Relaxed structures: HAlO2

The amount of Mg in HAlO2 was varied, by putting it in place of one Al atom in cells of 32 and 16 atoms. In each cell the atoms and the lattice relaxed.

Mg substituting for Al in HAlO2 (Pnma), 12.5% Mg, spin-polarized, relaxed in PBEsol (VASP):
32
Lattice="-0.0191 2.8758 4.3745 -0.0191 -2.8758 4.3745 9.5024 0 -0.0408" pbc="T T T"
O 7.643 -0.718 1.297
O 5.369 0.719 1.301
H 0.935 0.719 1.852
Mg 3.409 0.719 1.942
Al 6.078 -0.716 2.38
H 8.559 -0.725 2.525
O 4.254 -0.798 3.043
O 1.71 0.719 3.038
O 6.65 -2.157 3.452
O 8.931 -0.724 3.492
O 6.61 0.719 3.487
O 8.931 2.162 3.492
H 3.855 -0.737 3.985
H 3.855 2.175 3.985
Al 1.288 -0.71 4.14
Al 1.288 2.148 4.14
Al 8.147 -2.157 4.577
Al 8.132 0.719 4.579
H 5.704 -2.157 4.72
H 5.641 0.719 4.706
O 0.52 -2.157 5.23
O 2.822 -0.611 5.163
O 2.822 2.048 5.163
O 0.466 0.719 5.253
O 7.624 -0.72 5.672
O 5.274 0.719 5.667
H 0.867 0.719 6.203
Al 3.391 0.719 6.346
Al 6.058 -0.722 6.754
H 8.54 -0.713 6.9
O 4.235 -0.64 7.418
O 1.82 0.719 7.427

Mg substituting for Al in HAlO2 (Pnma), 25% Mg, relaxed in PBEsol (VASP):
16
Lattice="0 2.8785 0 -0.0135 0 4.4058 9.639 0 -0.0288" pbc="T T T"
Al 8.274 0.72 0.234
H 5.813 0.72 0.372
O 2.833 2.159 0.692
O 0.503 0.72 0.862
O 5.471 0.72 1.332
O 7.77 2.159 1.335
H 0.918 0.72 1.834
Mg 3.466 0.72 1.974
Al 6.179 2.159 2.423
H 8.666 2.159 2.574
O 1.721 0.72 3.046
O 4.39 2.159 3.111
O 6.763 0.72 3.513
O 9.036 2.159 3.544
H 3.936 2.159 4.032
Al 1.263 2.159 4.137
